Hexagonal ScNbN2Cl2 from first principles

ScNbN2Cl2 was modelled from ScNbN2I2 (P-6m2; itself made from WSe2 by substitution) by replacing I by Cl.

VASP relaxed the cell in PBEsol, with PBE PAW potentials (N, Cl, Sc_sv, Nb_sv), a 520 eV cutoff, Gaussian smearing of 0.1 eV. A copy was also relaxed with the machine-learned potential MACE-MPA-0 and rSCAN (VASP).

Computing times, on virtual CPUs of a shared server
Method | k-points | One run
PBEsol (VASP) | 12×12×4 | 2.3 min on 1 CPU
rSCAN (VASP) | 12×12×4 | 3.5 min on 2 CPUs
MACE-MPA-0 | n/a | under 1 s on 1 CPU
One run is the wall time to compute the 6-atom cell from scratch, at fixed geometry with those k-points, plus any analysis of its bands, orbitals and charges, which differs between methods.

The density of states is a broadened average over interpolated bands, and can be 20% or more from the value at the Fermi level itself.

The crystal is hexagonal (P-6m2). Its primitive cell in JSON:
{"lattice_angstrom": [[0.0, 2.9139, 1.6824], [0.0, -2.9139, 1.6824], [10.2271, 0.0, 0.0]], "species": ["N", "N", "Sc", "Nb", "Cl", "Cl"], "fractional": [[0.3333, 0.6667, 0.5757], [0.3333, 0.6667, 0.4243], [0.3333, 0.6667, 0.0], [0.6667, 0.3333, 0.5], [0.6667, 0.3333, 0.1588], [0.6667, 0.3333, 0.8412]]}

At 0 K, local-orbital rev-vdW-DF2 in the program CP2K finds no imaginary vibration at the zone centre.

Property | PBEsol | MACE-MPA-0 | rSCAN
Formation energy (eV/atom) | −1.065 | −0.971 | n/a
Volume per atom (Å³) | 16.71 | 17.95 | 17.41
Bulk modulus (GPa) | n/a | 45 | n/a
Density of states at E_F (states/eV per atom) | 0.73 | n/a | 0.77
Shear modulus (GPa) | n/a | 15 | n/a

It has no band gap in PBEsol, and the states at the Fermi level are mainly Sc d and Nb d.